Computed properties of Ta2Nb2C3Si (R3m)

The starting structure is that of TaC (Fm-3m), with 1/4 of the C replaced by Si and 1/2 of the Ta replaced by Nb in one ordered arrangement.

The geometry is from LDA (VASP, 520 eV cutoff) under symmetry constraints. Values from the machine-learned potential MACE-MPA-0 follow a separate relaxation.

Computing times, on virtual CPUs of a shared server
Method | k-points | One run
LDA (VASP) | 14×14×14 | 3.2 min on 6 CPUs
r2SCAN (VASP) | 14×14×14 | 6.9 min on 6 CPUs
MACE-MPA-0 | n/a | under 1 s on 1 CPU
One run is the wall time to compute the 8-atom cell from scratch, at fixed geometry with those k-points, plus any analysis of its bands, orbitals and charges, which differs between methods.

A machine-learned potential finds that this structure, once disturbed, distorts and gains at least 16 meV per atom. The density of states is a broadened average over interpolated bands, and can be 20% or more from the value at the Fermi level itself. The formation energy's elemental references include diamond-cubic C.

data_Ta2Nb2C3Si
_symmetry_space_group_name_H-M 'R3m'
_symmetry_Int_Tables_number 160
_cell_length_a 3.105
_cell_length_b 3.105
_cell_length_c 35.384
_cell_angle_alpha 90
_cell_angle_beta 90
_cell_angle_gamma 120
loop_
_atom_site_label
_atom_site_fract_x
_atom_site_fract_y
_atom_site_fract_z
C1 0 0 0.3747
C2 0 0 0.1151
C3 0 0 0.6352
Si1 0 0 0.8753
Nb1 0 0 0.7455
Nb2 0 0 0.481
Ta1 0 0 0.0045
Ta2 0 0 0.2686

Property | Method and value
Formation energy (eV/atom) | LDA gives −0.572, MACE-MPA-0 gives −0.528
Volume per atom (Å³) | LDA gives 12.31, MACE-MPA-0 gives 12.74
Bulk modulus (GPa) | MACE-MPA-0 gives 237
Density of states at E_F (states/eV per atom) | LDA gives 0.52

It has no band gap in LDA, and the states at the Fermi level are mainly Nb d and Ta d.

At 0 K, MACE-MPA-0 finds it unstable, with imaginary vibration in a supercell of 32 atoms (down to 135i cm⁻¹).